Zn3CdHg2Se4Te2 (Cm)

This crystal was modelled from Cd2HgSe2Te (P3m1; itself made from CdSe by substitution) by replacing 75% of the Cd by Zn in an ordered pattern.

How was it computed?
The geometry is from r2SCAN (our DFT code, 500 eV cutoff) under symmetry constraints. Values from the hybrid HSE06 (our DFT code) and PBEsol (our DFT code) follow a separate relaxation.

Computing times, on virtual CPUs of a shared AMD EPYC server
Method | k-points | One run
r2SCAN (our DFT code) | 6×6×6 | 4.4 min on 4 CPUs
PBEsol (our DFT code) | 6×6×6 | 3.5 min on 2 CPUs
r2SCAN+rVV10 (our DFT code) | 6×6×6 | 2.2 min on 2 CPUs
HSE06 (our DFT code) | 4×4×4 | 3.5 min on 6 CPUs
M06 (VASP) | 3×3×3 | not given
One run is the wall time to compute the 12-atom cell from scratch, at fixed geometry with those k-points, plus any analysis of its bands, orbitals and charges, which differs between methods. Semilocal runs correct the energies, forces and stresses of HSE06 (our DFT code) for a coarse k-mesh, and a single run's time leaves them out.

Spin-orbit coupling is left out of the properties listed below, though the crystal holds Hg and Te. The HSE06 k-mesh is coarse, which can put its gap about 0.1 eV off.

What does the calculation predict?
Property | Method and value
Band gap (eV) | r2SCAN gives 0.00, HSE06 gives 0.29, PBEsol gives 0.00
Formation energy (eV/atom) | r2SCAN gives −0.519, HSE06 gives −0.569, PBEsol gives −0.389
Volume per atom (Å³) | r2SCAN gives 27.80, HSE06 gives 28.05, PBEsol gives 27.18

It has no band gap in r2SCAN. M06 typically makes a semiconductor's gap 0.5 eV too wide. The hybrid M06 in the program VASP disagrees on the band gap, giving 0.55 eV.

What is known of its stability?
At 0 K, r2SCAN finds a vibration that is very soft or unstable. Its r2SCAN energy of mixing from Cd2HgSe2Te and Zn2HgSe2Te in the P3m1 structure is +8 meV/atom.

Where are the atoms?
The crystal is monoclinic (Cm). Its primitive cell in fractional coordinates:
a, b, c = 4.26, 7.403, 11.411 Å; α, β, γ = 109.03°, 100.76°, 90°
Se 0.4548 0.1225 0.9097
Se 0.9608 0.6287 0.9216
Se 0.801 0.1177 0.602
Se 0.2982 0.6493 0.5964
Zn 0.9907 0.9933 0.9814
Zn 0.4904 0.4898 0.9807
Zn 0.3378 0.0044 0.6755
Cd 0.8356 0.5004 0.6712
Te 0.6144 0.6136 0.2289
Te 0.1163 0.1162 0.2325
Hg 0.6759 0.0053 0.3518
Hg 0.1741 0.5088 0.3483